SnMoSe2S2 (Pm)

SnMoSe2S2 was modelled from SnMoSe4 (P21/m; itself made from MoTe2 by substitution) by replacing 50% of the Se by S in an ordered pattern.

The geometry is from PBE+D3(BJ) (VASP, 450 eV cutoff) under symmetry constraints. Single-point runs followed with r2SCAN+rVV10 (VASP).

Computing times, on virtual CPUs of a shared server
Method | k-points | One run
PBE+D3(BJ) (VASP) | 5×8×3 | 4.4 min on 2 CPUs
r2SCAN+rVV10 (VASP) | 5×8×3 | 3.8 min on 6 CPUs
One run is the wall time to compute the 12-atom cell from scratch, at fixed geometry with those k-points, plus any analysis of its bands, orbitals and charges, which differs between methods.

A machine-learned potential finds that this structure, once disturbed, distorts and gains at least 10 meV per atom. The density of states is a broadened average over interpolated bands, and can be 20% or more from the value at the Fermi level itself. The formation energy's elemental references include the S8 molecule.

The crystal is monoclinic (Pm). Its primitive cell in extended XYZ format, in Å:
12
Lattice="0 6.1432 -0.0529 3.507 0 0 0 -1.8405 -11.8396" pbc="T T T"
S 2.63 0.832 -10.765
S 2.63 0.638 -1.609
S 2.63 2.58 -4.408
S 2.63 4.627 -7.464
Se 0.877 3.675 -1.388
Se 0.877 3.843 -10.123
Se 0.877 1.508 -7.638
Se 0.877 -0.512 -4.202
Mo 2.63 3.23 -11.838
Mo 0.877 1.29 -0.069
Sn 0.877 3.581 -5.954
Sn 2.63 0.524 -5.897

Property | Method and value
Formation energy (eV/atom) | PBE+D3(BJ) gives −0.456
Volume per atom (Å³) | PBE+D3(BJ) gives 21.28
Density of states within 0.4 eV of E_F (states/eV per atom) | PBE+D3(BJ) gives 0.31, r2SCAN+rVV10 gives 0.25

It has no band gap in PBE+D3(BJ), and the states at the Fermi level are mainly Mo d and Se p.